Orthorhombic CrMnS2 from first principles

This crystal was built from CrMnTe2 (Imm2; itself made from MnTe by substitution) by replacing Te by S.

Structure relaxed by PBE in the program Quantum ESPRESSO. Also run on that structure: LDA (VASP). Relaxed separately: the machine-learned potential MACE-MPA-0.

Computing times, on virtual CPUs of a shared server
Method | k-points | One run
PBE (Quantum ESPRESSO) | 9×9×9 | 3.8 min on 16 CPUs
LDA (VASP) | 9×9×9 | not given
MACE-MPA-0 | n/a | under 1 s on 1 CPU
One run is the wall time to compute the 8-atom cell from scratch, at fixed geometry with those k-points, plus any analysis of its bands, orbitals and charges, which differs between methods.

The formation energy's elemental references include antiferromagnetic fcc Mn and the S8 molecule. The spins were started parallel, and another order may lie lower.

Formation energy (eV/atom): PBE gives −0.500, MACE-MPA-0 gives −0.497
Spin moment per atom (μB): PBE gives 1.82, LDA gives 1.67
Volume per atom (Å³): PBE gives 15.62, MACE-MPA-0 gives 16.13
Bulk modulus (GPa): MACE-MPA-0 gives 44

It has no band gap in PBE, and the states at the Fermi level are mainly Cr d and Mn d.

A sample of this composition has been made, with a cell that fits Fm-3m (Petrakovskii et al., 1999).

At 0 K, MACE-MPA-0 finds no imaginary vibration in a supercell of 64 atoms.

The crystal is orthorhombic (Imm2). Its primitive cell in JSON:
{"lattice_angstrom": [[-3.5343, 0.0, 0.0], [0.0, 0.0, -6.1681], [1.7672, -5.7324, -3.084]], "species": ["Cr", "Cr", "Mn", "Mn", "S", "S", "S", "S"], "fractional": [[0.1286, 0.8648, 0.2573], [0.8714, 0.1221, 0.7427], [0.3789, 0.6244, 0.7578], [0.6211, 0.3822, 0.2422], [0.2466, 0.0889, 0.4933], [0.0, 0.6805, 0.0], [0.7534, 0.5822, 0.5067], [0.5, 0.1549, 0.0]]}